Relaxed structures: CsSnClI2

A uniaxial stress strained CsSnClI2 along [010]. Positive strain is tensile. Indices refer to the conventional cell of the ordered crystal (Pmmm). The atoms and the rest of the lattice relaxed, so that the only stress is the imposed one.

CsSnClI2 (Pmmm), -0.5% uniaxial strain along [010], relaxed in PBE (GPAW):
{"group": "Pmmm", "cell": {"a": 4.661, "b": 5.507, "c": 8.528}, "sites": [["Cl", "1f", 0.5, 0.5, 0], ["Cs", "1h", 0.5, 0.5, 0.5], ["I", "2q", 0, 0, 0.2659], ["Sn", "1b", 0.5, 0, 0]]}

CsSnClI2 (Pmmm), -1% uniaxial strain along [010], relaxed in PBE (GPAW):
{"group": "Pmmm", "cell": {"a": 4.662, "b": 5.479, "c": 8.544}, "sites": [["Cl", "1f", 0.5, 0.5, 0], ["Cs", "1h", 0.5, 0.5, 0.5], ["I", "2q", 0, 0, 0.2657], ["Sn", "1b", 0.5, 0, 0]]}

CsSnClI2 (Pmmm), -1.5% uniaxial strain along [010], relaxed in PBE (GPAW):
{"group": "Pmmm", "cell": {"a": 4.664, "b": 5.452, "c": 8.559}, "sites": [["Cl", "1f", 0.5, 0.5, 0], ["Cs", "1h", 0.5, 0.5, 0.5], ["I", "2q", 0, 0, 0.2656], ["Sn", "1b", 0.5, 0, 0]]}

CsSnClI2 (Pmmm), -1.5% uniaxial strain along [010], other dimensions held, relaxed in PBE (GPAW):
{"group": "Pmmm", "cell": {"a": 4.659, "b": 5.452, "c": 8.514}, "sites": [["Cl", "1f", 0.5, 0.5, 0], ["Cs", "1h", 0.5, 0.5, 0.5], ["I", "2q", 0, 0, 0.2661], ["Sn", "1b", 0.5, 0, 0]]}
